Relaxed structures: Sr8Zn6SF27

A second S atom was put on F sites at different distances from the first, in S-doped Sr4Zn3F14. All runs used one cell of 42 atoms, in which the atoms and the lattice relaxed.

Sr8Zn6SF27 (P-6), spin-polarized, relaxed in HSE06:
{"group": "P-6", "cell": {"a": 6.887, "c": 14.49}, "sites": [["F", "1d", "1/3", "2/3", 0.5], ["F", "1e", "2/3", "1/3", 0], ["F", "1f", "2/3", "1/3", 0.5], ["F", "3j", 0.2471, 0.1926, 0], ["F", "3k", 0.2383, 0.238, 0.5], ["F", "6l", 0.0006, 0.3935, 0.3699], ["F", "6l", 0.0031, 0.7358, 0.2554], ["F", "6l", 0.3903, 0.0088, 0.1411], ["S", "1c", "1/3", "2/3", 0], ["Sr", "2g", 0, 0, 0.1384], ["Sr", "2g", 0, 0, 0.372], ["Sr", "2h", "1/3", "2/3", 0.2587], ["Sr", "2i", "2/3", "1/3", 0.2532], ["Zn", "3j", 0.416, 0.028, 0], ["Zn", "3k", 0.4717, 0.0005, 0.5]]}

Sr8Zn6SF27 (P-6), spin-polarized, relaxed in PBEsol:
{"group": "P-6", "cell": {"a": 6.807, "c": 14.379}, "sites": [["F", "1c", "1/3", "2/3", 0], ["F", "1d", "1/3", "2/3", 0.5], ["F", "1e", "2/3", "1/3", 0], ["F", "3j", 0.0001, 0.7603, 0], ["F", "3k", 0.0528, 0.8048, 0.5], ["F", "6l", 0.0064, 0.3888, 0.3573], ["F", "6l", 0.2675, 0.2655, 0.2448], ["F", "6l", 0.3906, 0.0003, 0.1315], ["S", "1f", "2/3", "1/3", 0.5], ["Sr", "2g", 0, 0, 0.1282], ["Sr", "2g", 0, 0, 0.3616], ["Sr", "2h", "1/3", "2/3", 0.2459], ["Sr", "2i", "2/3", "1/3", 0.2425], ["Zn", "3j", 0.0003, 0.4633, 0], ["Zn", "3k", 0.0247, 0.4146, 0.5]]}

Sr8Zn6SF27 (P-6), spin-polarized, relaxed in r2SCAN:
{"group": "P-6", "cell": {"a": 6.83, "c": 14.415}, "sites": [["F", "1c", "1/3", "2/3", 0], ["F", "1d", "1/3", "2/3", 0.5], ["F", "1e", "2/3", "1/3", 0], ["F", "3j", 0.2409, 0.2409, 0], ["F", "3k", 0.0537, 0.8048, 0.5], ["F", "6l", 0.0087, 0.3903, 0.3582], ["F", "6l", 0.2681, 0.2654, 0.2447], ["F", "6l", 0.3908, 0.0001, 0.1309], ["S", "1f", "2/3", "1/3", 0.5], ["Sr", "2g", 0, 0, 0.1282], ["Sr", "2g", 0, 0, 0.3618], ["Sr", "2h", "1/3", "2/3", 0.2459], ["Sr", "2i", "2/3", "1/3", 0.2424], ["Zn", "3j", 0.0003, 0.4645, 0], ["Zn", "3k", 0.0264, 0.4164, 0.5]]}

Sr8Zn6SF27 (P-6), spin-polarized, relaxed in r2SCAN+rVV10:
{"group": "P-6", "cell": {"a": 6.795, "c": 14.335}, "sites": [["F", "1c", "1/3", "2/3", 0], ["F", "1e", "2/3", "1/3", 0], ["F", "1f", "2/3", "1/3", 0.5], ["F", "3j", 0.0001, 0.2418, 0], ["F", "3k", 0.2486, 0.0508, 0.5], ["F", "6l", 0.0027, 0.2685, 0.2448], ["F", "6l", 0.3897, 0.3897, 0.1316], ["F", "6l", 0.39, 0.3814, 0.3578], ["S", "1d", "1/3", "2/3", 0.5], ["Sr", "2g", 0, 0, 0.1284], ["Sr", "2g", 0, 0, 0.3616], ["Sr", "2h", "1/3", "2/3", 0.2428], ["Sr", "2i", "2/3", "1/3", 0.2456], ["Zn", "3j", 0.4611, 0.4608, 0], ["Zn", "3k", 0.415, 0.3887, 0.5]]}

Sr4Zn3SF13 (Pm), close pair, relaxed in HSE06:
{"group": "Pm", "cell": {"a": 6.789, "b": 14.576, "c": 6.957, "beta": 116.6}, "sites": [["F", "1a", 0.0046, 0, 0.2908], ["F", "1a", 0.2122, 0, 0.0373], ["F", "1a", 0.6387, 0, 0.3396], ["F", "1b", 0.0103, 0.5, 0.2317], ["F", "1b", 0.2306, 0.5, 0.996], ["F", "1b", 0.3201, 0.5, 0.6585], ["F", "1b", 0.6575, 0.5, 0.3148], ["F", "1b", 0.7505, 0.5, 0.7461], ["F", "2c", 0.0011, 0.2679, 0.2645], ["F", "2c", 0.0288, 0.1303, 0.6233], ["F", "2c", 0.2602, 0.2641, 0.9765], ["F", "2c", 0.3687, 0.1486, 0.3513], ["F", "2c", 0.4086, 0.3683, 0.4048], ["F", "2c", 0.6086, 0.374, 0.9908], ["F", "2c", 0.669, 0.138, 0.0829], ["F", "2c", 0.7301, 0.2507, 0.7346], ["F", "2c", 0.9844, 0.3726, 0.5957], ["S", "1a", 0.423, 0, 0.6966], ["S", "1a", 0.7597, 0, 0.7855], ["Sr", "2c", 0.0165, 0.1515, 0.0176], ["Sr", "2c", 0.3214, 0.2526, 0.6437], ["Sr", "2c", 0.6571, 0.2602, 0.3227], ["Sr", "2c", 0.9787, 0.3758, 0.9734], ["Zn", "1a", 0.3521, 0, 0.3511], ["Zn", "1a", 0.6495, 0, 0.0688], ["Zn", "1a", 0.9577, 0, 0.5625], ["Zn", "1b", 0.4679, 0.5, 0.4671], ["Zn", "1b", 0.513, 0.5, 0.9837], ["Zn", "1b", 0.9864, 0.5, 0.5046]]}

Sr4Zn3SF13 (Pm), close pair, relaxed in PBEsol:
{"group": "Pm", "cell": {"a": 6.727, "b": 14.402, "c": 6.888, "beta": 117.44}, "sites": [["F", "1a", 0.2036, 0, 0.0232], ["F", "1a", 0.6374, 0, 0.3286], ["F", "1a", 0.9964, 0, 0.2766], ["F", "1b", 0.0147, 0.5, 0.2398], ["F", "1b", 0.2386, 0.5, 0.0018], ["F", "1b", 0.3275, 0.5, 0.6642], ["F", "1b", 0.663, 0.5, 0.3207], ["F", "1b", 0.7559, 0.5, 0.75], ["F", "2c", 0.0047, 0.2652, 0.2717], ["F", "2c", 0.0149, 0.1326, 0.6151], ["F", "2c", 0.2631, 0.2617, 0.9824], ["F", "2c", 0.3732, 0.1467, 0.3526], ["F", "2c", 0.4017, 0.3675, 0.3973], ["F", "2c", 0.6129, 0.3712, 0.9946], ["F", "2c", 0.6558, 0.1412, 0.0649], ["F", "2c", 0.7316, 0.2522, 0.7345], ["F", "2c", 0.9928, 0.3704, 0.605], ["S", "1a", 0.3999, 0, 0.686], ["S", "1a", 0.746, 0, 0.771], ["Sr", "2c", 0.0109, 0.1504, 0.0169], ["Sr", "2c", 0.3283, 0.2518, 0.6542], ["Sr", "2c", 0.6612, 0.2583, 0.3283], ["Sr", "2c", 0.9893, 0.3752, 0.985], ["Zn", "1a", 0.3531, 0, 0.3457], ["Zn", "1a", 0.64, 0, 0.0534], ["Zn", "1a", 0.9616, 0, 0.5603], ["Zn", "1b", 0.4633, 0.5, 0.4624], ["Zn", "1b", 0.5262, 0.5, 0.9896], ["Zn", "1b", 0.9922, 0.5, 0.5195]]}

Sr4Zn3SF13 (Pm), close pair, relaxed in r2SCAN:
{"group": "Pm", "cell": {"a": 6.761, "b": 14.4, "c": 6.924, "beta": 117.74}, "sites": [["F", "1a", 0.2051, 0, 0.0226], ["F", "1a", 0.6364, 0, 0.3245], ["F", "1a", 0.9929, 0, 0.27], ["F", "1b", 0.0141, 0.5, 0.2423], ["F", "1b", 0.2417, 0.5, 0.0029], ["F", "1b", 0.3303, 0.5, 0.6659], ["F", "1b", 0.6651, 0.5, 0.3234], ["F", "1b", 0.7573, 0.5, 0.7508], ["F", "2c", 0.0064, 0.1324, 0.6087], ["F", "2c", 0.0066, 0.2644, 0.2738], ["F", "2c", 0.2646, 0.2607, 0.9846], ["F", "2c", 0.3745, 0.1449, 0.3524], ["F", "2c", 0.4005, 0.3683, 0.3962], ["F", "2c", 0.6133, 0.3712, 0.9957], ["F", "2c", 0.653, 0.1411, 0.0619], ["F", "2c", 0.7324, 0.2529, 0.735], ["F", "2c", 0.9959, 0.3706, 0.6072], ["S", "1a", 0.3943, 0, 0.6841], ["S", "1a", 0.7372, 0, 0.7643], ["Sr", "2c", 0.0096, 0.1495, 0.0164], ["Sr", "2c", 0.3305, 0.2517, 0.6581], ["Sr", "2c", 0.6639, 0.2579, 0.3312], ["Sr", "2c", 0.993, 0.375, 0.9891], ["Zn", "1a", 0.355, 0, 0.3447], ["Zn", "1a", 0.6347, 0, 0.0499], ["Zn", "1a", 0.9579, 0, 0.5524], ["Zn", "1b", 0.4666, 0.5, 0.4655], ["Zn", "1b", 0.5279, 0.5, 0.9922], ["Zn", "1b", 0.995, 0.5, 0.5217]]}

Sr4Zn3SF13 (Pm), close pair, relaxed in r2SCAN+rVV10:
{"group": "Pm", "cell": {"a": 6.736, "b": 14.28, "c": 6.898, "beta": 118.15}, "sites": [["F", "1a", 0.2033, 0, 0.0163], ["F", "1a", 0.6375, 0, 0.3204], ["F", "1a", 0.9898, 0, 0.2621], ["F", "1b", 0.0144, 0.5, 0.2455], ["F", "1b", 0.2444, 0.5, 0.0045], ["F", "1b", 0.3333, 0.5, 0.6684], ["F", "1b", 0.6669, 0.5, 0.3262], ["F", "1b", 0.7593, 0.5, 0.7525], ["F", "2c", 0.0005, 0.1334, 0.606], ["F", "2c", 0.0086, 0.263, 0.277], ["F", "2c", 0.2662, 0.2597, 0.9876], ["F", "2c", 0.3767, 0.1439, 0.3528], ["F", "2c", 0.3976, 0.3678, 0.3937], ["F", "2c", 0.6151, 0.3698, 0.9977], ["F", "2c", 0.6472, 0.1427, 0.0541], ["F", "2c", 0.7329, 0.2535, 0.7351], ["F", "2c", 0.999, 0.3694, 0.611], ["S", "1a", 0.3845, 0, 0.6803], ["S", "1a", 0.7292, 0, 0.7562], ["Sr", "2c", 0.0074, 0.1488, 0.0154], ["Sr", "2c", 0.3339, 0.2507, 0.6633], ["Sr", "2c", 0.6659, 0.2576, 0.3334], ["Sr", "2c", 0.997, 0.3745, 0.994], ["Zn", "1a", 0.3569, 0, 0.3426], ["Zn", "1a", 0.6293, 0, 0.0436], ["Zn", "1a", 0.9599, 0, 0.5497], ["Zn", "1b", 0.4652, 0.5, 0.4646], ["Zn", "1b", 0.5329, 0.5, 0.9951], ["Zn", "1b", 0.9975, 0.5, 0.5281]]}

Sr4Zn3SF13 (P-62m), middle pair, spin-polarized, relaxed in HSE06 (doubtful: the cell's symmetry or starting geometry may have kept it from a lower structure):
{"group": "P-62m", "cell": {"a": 6.954, "c": 14.645}, "sites": [["F", "2c", "1/3", "2/3", 0], ["F", "3f", 0, 0.7625, 0], ["F", "3g", 0, 0.7932, 0.5], ["F", "6i", 0, 0.3661, 0.3545], ["F", "6i", 0, 0.3933, 0.1277], ["F", "6i", 0, 0.7302, 0.2384], ["S", "2d", "1/3", "2/3", 0.5], ["Sr", "2e", 0, 0, 0.125], ["Sr", "2e", 0, 0, 0.3518], ["Sr", "4h", "1/3", "2/3", 0.2402], ["Zn", "3f", 0, 0.4761, 0], ["Zn", "3g", 0, 0.3481, 0.5]]}

Sr4Zn3SF13 (P-62m), middle pair, spin-polarized, relaxed in PBEsol (doubtful: the cell's symmetry or starting geometry may have kept it from a lower structure):
{"group": "P-62m", "cell": {"a": 6.865, "c": 14.522}, "sites": [["F", "2d", "1/3", "2/3", 0.5], ["F", "3f", 0, 0.2096, 0], ["F", "3g", 0, 0.2392, 0.5], ["F", "6i", 0, 0.2702, 0.2609], ["F", "6i", 0, 0.6099, 0.3707], ["F", "6i", 0, 0.6326, 0.1469], ["S", "2c", "1/3", "2/3", 0], ["Sr", "2e", 0, 0, 0.1487], ["Sr", "2e", 0, 0, 0.375], ["Sr", "4h", "1/3", "2/3", 0.2586], ["Zn", "3f", 0, 0.6496, 0], ["Zn", "3g", 0, 0.532, 0.5]]}

Sr4Zn3SF13 (P-62m), middle pair, spin-polarized, relaxed in r2SCAN (doubtful: the cell's symmetry or starting geometry may have kept it from a lower structure):
{"group": "P-62m", "cell": {"a": 6.908, "c": 14.525}, "sites": [["F", "2c", "1/3", "2/3", 0], ["F", "3f", 0, 0.7596, 0], ["F", "3g", 0, 0.7924, 0.5], ["F", "6i", 0, 0.3686, 0.3536], ["F", "6i", 0, 0.3903, 0.1286], ["F", "6i", 0, 0.7294, 0.239], ["S", "2d", "1/3", "2/3", 0.5], ["Sr", "2e", 0, 0, 0.1252], ["Sr", "2e", 0, 0, 0.3522], ["Sr", "4h", "1/3", "2/3", 0.2406], ["Zn", "3f", 0, 0.4701, 0], ["Zn", "3g", 0, 0.3504, 0.5]]}

Sr4Zn3SF13 (P-62m), middle pair, spin-polarized, relaxed in r2SCAN+rVV10 (doubtful: the cell's symmetry or starting geometry may have kept it from a lower structure):
{"group": "P-62m", "cell": {"a": 6.877, "c": 14.422}, "sites": [["F", "2d", "1/3", "2/3", 0.5], ["F", "3f", 0, 0.7919, 0], ["F", "3g", 0, 0.7588, 0.5], ["F", "6i", 0, 0.3697, 0.1472], ["F", "6i", 0, 0.389, 0.3706], ["F", "6i", 0, 0.729, 0.2608], ["S", "2c", "1/3", "2/3", 0], ["Sr", "2e", 0, 0, 0.1478], ["Sr", "2e", 0, 0, 0.3745], ["Sr", "4h", "1/3", "2/3", 0.2592], ["Zn", "3f", 0, 0.3507, 0], ["Zn", "3g", 0, 0.4675, 0.5]]}

Sr4Zn3SF13 (P1), far pair, relaxed in HSE06:
42
Lattice="-6.8362 -0.2782 -0.1326 -3.1772 6.0814 -0.086 -0.2757 0.0474 -14.6923" pbc="T T T"
Sr -7.354 3.473 -13.352
F -8.482 5.695 -13.444
Sr -3.885 1.6 -13.294
F -1.453 1.547 -13.081
S -4.456 4.484 -12.926
F -5.792 5.07 -12.055
F -5.917 2 -12.003
F -8.331 3.955 -11.163
Sr -6.586 -0.101 -11.145
S -3.326 1.932 -10.04
Zn -8.432 3.062 -9.39
F -4.401 5.368 -9.385
F -7.025 1.569 -9.287
Zn -5.224 2.535 -9.054
F -8.396 5.748 -9.147
Zn -6.347 5.984 -9.081
F -6.532 3.983 -8.927
F -8.844 3.446 -7.502
Sr -10.121 5.815 -7.45
F -2.783 0.08 -7.063
F -5.344 2.258 -7.108
Sr -6.8 3.905 -5.743
F -4.192 4.434 -5.683
F -8.381 5.842 -5.678
F -0.973 1.621 -5.522
Sr -3.452 1.974 -5.497
F -5.545 2.517 -4.021
F -8.816 3.511 -4.01
F -5.983 5.857 -4.008
Sr -3.382 6.016 -3.951
F -3.493 1.933 -2.336
F -5.386 -0.169 -2.179
F -7.673 1.294 -2.221
Zn -6.622 5.941 -2.195
Zn -5.252 2.86 -2.12
Zn -1.911 3.22 -2.023
F -4.132 4.552 -2.047
F -6.91 3.921 -1.79
F -2.702 0.123 -0.365
F -5.539 2.073 -0.3
Sr -0.136 0.182 -0.201
F -2.299 3.524 -0.101

Sr4Zn3SF13 (P1), far pair, relaxed in PBEsol:
42
Lattice="-6.7402 -0.2746 -0.1196 -3.1322 5.9962 -0.0837 -0.2475 0.0562 -14.5299" pbc="T T T"
F -2.573 3.505 -14.554
F -8.32 5.626 -13.294
Sr -7.183 3.438 -13.197
Sr -3.754 1.551 -13.067
F -1.327 1.488 -12.862
S -4.334 4.369 -12.902
F -5.609 5.016 -11.912
F -5.773 2.005 -11.793
Sr -6.555 -0.098 -11.068
F -8.193 3.921 -11.059
S -3.257 1.925 -9.944
Zn -8.337 3.077 -9.268
F -4.336 5.235 -9.288
F -6.955 1.539 -9.195
F -8.29 5.655 -9.082
Zn -5.156 2.489 -8.989
Zn -3.117 -0.074 -8.903
F -6.458 3.929 -8.746
F -8.75 3.426 -7.375
Sr -6.847 -0.232 -7.286
F -2.732 0.097 -6.975
F -5.283 2.177 -7.041
Sr -6.709 3.859 -5.712
F -4.148 4.371 -5.625
F -8.246 5.801 -5.608
F -0.966 1.629 -5.466
Sr -3.418 1.958 -5.419
F -5.519 2.479 -3.976
F -8.674 3.502 -3.967
F -5.878 5.733 -3.966
Sr -3.334 5.957 -3.92
F -3.441 1.898 -2.392
F -5.296 -0.171 -2.172
F -7.539 1.337 -2.18
Zn -6.49 5.85 -2.157
Zn -5.217 2.78 -2.086
Zn -1.939 3.232 -1.986
F -4.026 4.459 -2.014
F -6.826 3.876 -1.615
F -2.607 0.17 -0.353
Sr -6.835 -0.077 -0.331
F -5.413 2 -0.27

Sr4Zn3SF13 (P1), far pair, relaxed in r2SCAN:
42
Lattice="-6.7707 -0.264 -0.1208 -3.1562 6.0039 -0.0784 -0.2497 0.0426 -14.5853" pbc="T T T"
Sr -7.233 3.455 -13.276
F -8.387 5.639 -13.336
Sr -3.783 1.563 -13.125
F -1.349 1.494 -12.931
S -4.399 4.401 -12.88
F -5.687 5.048 -11.931
F -5.825 2.027 -11.838
Sr -6.57 -0.082 -11.088
F -8.212 3.928 -11.09
S -3.272 1.915 -9.971
Zn -8.363 3.091 -9.302
F -4.374 5.22 -9.317
F -6.977 1.549 -9.221
F -8.329 5.635 -9.095
Zn -5.175 2.51 -9.019
Zn -6.29 5.91 -9.013
F -6.492 3.928 -8.749
F -8.805 3.413 -7.408
Sr -6.877 -0.228 -7.311
F -5.302 2.165 -7.081
F -2.735 0.086 -7.012
Sr -6.741 3.856 -5.74
F -4.178 4.368 -5.632
F -8.278 5.813 -5.63
F -0.961 1.638 -5.489
Sr -3.433 1.947 -5.435
F -5.555 2.443 -3.98
F -8.718 3.51 -3.976
F -5.916 5.755 -3.98
Sr -3.343 5.974 -3.928
F -3.453 1.904 -2.385
F -5.304 -0.164 -2.172
F -7.586 1.334 -2.184
Zn -6.519 5.858 -2.167
Zn -5.235 2.778 -2.099
Zn -1.935 3.225 -2.002
F -4.088 4.474 -2.032
F -6.852 3.876 -1.658
F -2.644 0.152 -0.35
F -5.439 2.017 -0.279
Sr -0.103 0.178 -0.212
F -2.33 3.466 -0.064

Sr4Zn3SF13 (P1), far pair, relaxed in r2SCAN+rVV10:
42
Lattice="-6.7318 -0.2524 -0.1213 -3.1466 5.9568 -0.0754 -0.2507 0.0354 -14.492" pbc="T T T"
F -2.598 3.48 -14.542
Sr -7.189 3.444 -13.209
F -8.356 5.605 -13.247
Sr -3.754 1.551 -13.017
F -1.326 1.476 -12.835
S -4.386 4.362 -12.793
F -5.661 5.023 -11.831
F -5.799 2.043 -11.725
Sr -6.551 -0.072 -11.023
F -8.16 3.908 -11.031
S -3.253 1.888 -9.936
F -4.359 5.11 -9.258
F -6.955 1.533 -9.16
Zn -8.336 3.084 -9.243
Zn -5.148 2.511 -8.987
F -8.3 5.569 -9.042
Zn -6.264 5.855 -8.964
F -6.482 3.892 -8.632
Sr -6.843 -0.217 -7.269
F -2.07 3.624 -7.227
F -5.26 2.132 -7.053
F -2.705 0.098 -6.975
Sr -6.708 3.823 -5.727
F -7.681 1.392 -5.585
F -4.17 4.334 -5.585
F -8.228 5.777 -5.607
Sr -3.411 1.94 -5.404
F -5.553 2.395 -3.96
F -8.662 3.505 -3.962
F -5.885 5.706 -3.967
Sr -3.322 5.949 -3.908
F -3.432 1.893 -2.397
F -5.263 -0.163 -2.16
F -7.539 1.347 -2.163
Zn -6.466 5.811 -2.153
Zn -5.224 2.738 -2.09
Zn -1.939 3.222 -1.987
F -4.083 4.442 -2.027
F -6.82 3.849 -1.599
F -2.624 0.159 -0.335
F -5.389 1.997 -0.267
Sr -0.097 0.174 -0.209
